Relaxed structures: Fe2PtNi9

A uniaxial stress strained Fe2PtNi9 along [100]. Positive strain is tensile. The atoms and the rest of the lattice relaxed, so that the only stress is the imposed one.

Fe2PtNi9 (P4/mmm), -2% uniaxial strain along [100], spin-polarized, relaxed in PBE (VASP):
{"group": "Pmmm", "cell": {"a": 3.514, "b": 3.614, "c": 10.798}, "sites": [["Fe", "2q", 0, 0, 0.1639], ["Ni", "1b", 0.5, 0, 0], ["Ni", "1e", 0, 0.5, 0], ["Ni", "1h", 0.5, 0.5, 0.5], ["Ni", "2r", 0, 0.5, 0.3249], ["Ni", "2s", 0.5, 0, 0.3233], ["Ni", "2t", 0.5, 0.5, 0.1626], ["Pt", "1c", 0, 0, 0.5]]}

Fe2PtNi9 (P4/mmm), -1% uniaxial strain along [100], spin-polarized, relaxed in PBE (VASP):
{"group": "Pmmm", "cell": {"a": 3.55, "b": 3.599, "c": 10.754}, "sites": [["Fe", "2q", 0, 0, 0.164], ["Ni", "1b", 0.5, 0, 0], ["Ni", "1e", 0, 0.5, 0], ["Ni", "1h", 0.5, 0.5, 0.5], ["Ni", "2r", 0, 0.5, 0.3244], ["Ni", "2s", 0.5, 0, 0.3237], ["Ni", "2t", 0.5, 0.5, 0.1625], ["Pt", "1c", 0, 0, 0.5]]}

Fe2PtNi9 (P4/mmm), +1% uniaxial strain along [100], spin-polarized, relaxed in PBE (VASP):
{"group": "Pmmm", "cell": {"a": 3.572, "b": 3.621, "c": 10.675}, "sites": [["Fe", "2q", 0, 0, 0.164], ["Ni", "1b", 0.5, 0, 0], ["Ni", "1e", 0, 0.5, 0], ["Ni", "1h", 0.5, 0.5, 0.5], ["Ni", "2r", 0, 0.5, 0.3244], ["Ni", "2s", 0.5, 0, 0.3236], ["Ni", "2t", 0.5, 0.5, 0.1625], ["Pt", "1c", 0, 0, 0.5]]}

Fe2PtNi9 (P4/mmm), +2% uniaxial strain along [100], spin-polarized, relaxed in PBE (VASP):
{"group": "Pmmm", "cell": {"a": 3.559, "b": 3.657, "c": 10.641}, "sites": [["Fe", "2q", 0, 0, 0.1639], ["Ni", "1b", 0.5, 0, 0], ["Ni", "1e", 0, 0.5, 0], ["Ni", "1h", 0.5, 0.5, 0.5], ["Ni", "2r", 0, 0.5, 0.3247], ["Ni", "2s", 0.5, 0, 0.3232], ["Ni", "2t", 0.5, 0.5, 0.1625], ["Pt", "1c", 0, 0, 0.5]]}

Fe2PtNi9 (P4/mmm), +2% uniaxial strain along [100], other dimensions held, spin-polarized, relaxed in PBE (VASP):
{"group": "Pmmm", "cell": {"a": 3.585, "b": 3.657, "c": 10.712}, "sites": [["Fe", "2q", 0, 0, 0.164], ["Ni", "1b", 0.5, 0, 0], ["Ni", "1e", 0, 0.5, 0], ["Ni", "1h", 0.5, 0.5, 0.5], ["Ni", "2r", 0, 0.5, 0.3246], ["Ni", "2s", 0.5, 0, 0.3235], ["Ni", "2t", 0.5, 0.5, 0.1626], ["Pt", "1c", 0, 0, 0.5]]}
